Crystal record: Mo2Ni3Pt3 (R-3m)

Mo2Ni3Pt3 was modelled from CrPt3 (Pm-3m) by replacing Cr by Mo, then making a 1 + 1 superlattice of Pt and Ni (111) planes.

Structure relaxed by PBEsol in our DFT code. Also run on that structure: the hybrid HSE06 (our DFT code). Relaxed separately: the machine-learned potential SevenNet-l3i5.

Computing times, on virtual CPUs of a shared AMD EPYC server
Method | k-points | One run
PBEsol (our DFT code) | 8×8×8 | 94 s on 1 CPU
SCAN+rVV10 (VASP) | 8×8×8 | not given
r2SCAN (GPAW) | 8×8×8 | not given
HSE06 (our DFT code) | 8×8×8 | 2.3 min on 16 CPUs
SevenNet-l3i5 | n/a | under 1 s on 1 CPU
PBEsol+DMFT (w2dynamics) | 8×8×8 | not given
One run is the wall time to compute the 8-atom cell from scratch, at fixed geometry with those k-points, plus any analysis of its bands, orbitals and charges, which differs between methods. DMFT's k-points and times are for primitive cells, which can have fewer atoms, and one run covers its bands and all the iterations of its loop.

HSE06 tends to make a metal's bands too wide and its moments too large, so a GGA is often nearer to measurement. The density of states is a broadened average over interpolated bands, and can be 20% or more from the value at the Fermi level itself. The spins were started parallel, and another order may lie lower.

The crystal is trigonal (R-3m). Its primitive cell in POSCAR format:
Mo2Ni3Pt3
1.0
2.6924 -4.6634 0
-2.6924 -4.6634 0
0 3.1089 -4.3003
Mo Ni Pt
2 3 3
Direct
0 0 0
0.5 0.5 0.5
0 0.5 0
0.5 0.5 0
0.5 0 0
0.5 0 0.5
0 0 0.5
0 0.5 0.5

At 0 K, SevenNet-l3i5 finds it unstable, with imaginary vibration at the zone centre (down to 55i cm⁻¹).

Property | Method and value
Formation energy (eV/atom) | PBEsol gives −0.019, SevenNet-l3i5 gives −0.065
Spin moment per atom (μB) | PBEsol gives 0.26, HSE06 gives 0.79
Volume per atom (Å³) | PBEsol gives 13.50, SevenNet-l3i5 gives 14.05
Bulk modulus (GPa) | PBEsol gives 262, SevenNet-l3i5 gives 238
Density of states within 0.4 eV of E_F (states/eV per atom) | PBEsol gives 1.31, HSE06 gives 0.45
Shear modulus (GPa) | PBEsol gives 101, SevenNet-l3i5 gives 78

It has no band gap in PBEsol, and the states at the Fermi level are mainly Mo d and Ni d. It has none in HSE06 either. With 11×11×11 k-points in place of 8×8×8, PBEsol gives a spin moment per atom of 0.21 μB. The force field EAM disagrees on the shear modulus, giving 43 GPa. Dynamical mean-field theory (PBEsol+DMFT in w2dynamics; U = 3.2 eV and J = 0.53 eV on Mo d; U = 8.5 eV and J = 0.93 eV on Ni d) describes the paramagnet at 600 K. Such results depend on U and J. The paramagnet is a Fermi liquid. It has a mass enhancement of 1.4 and no large unscreened d moment.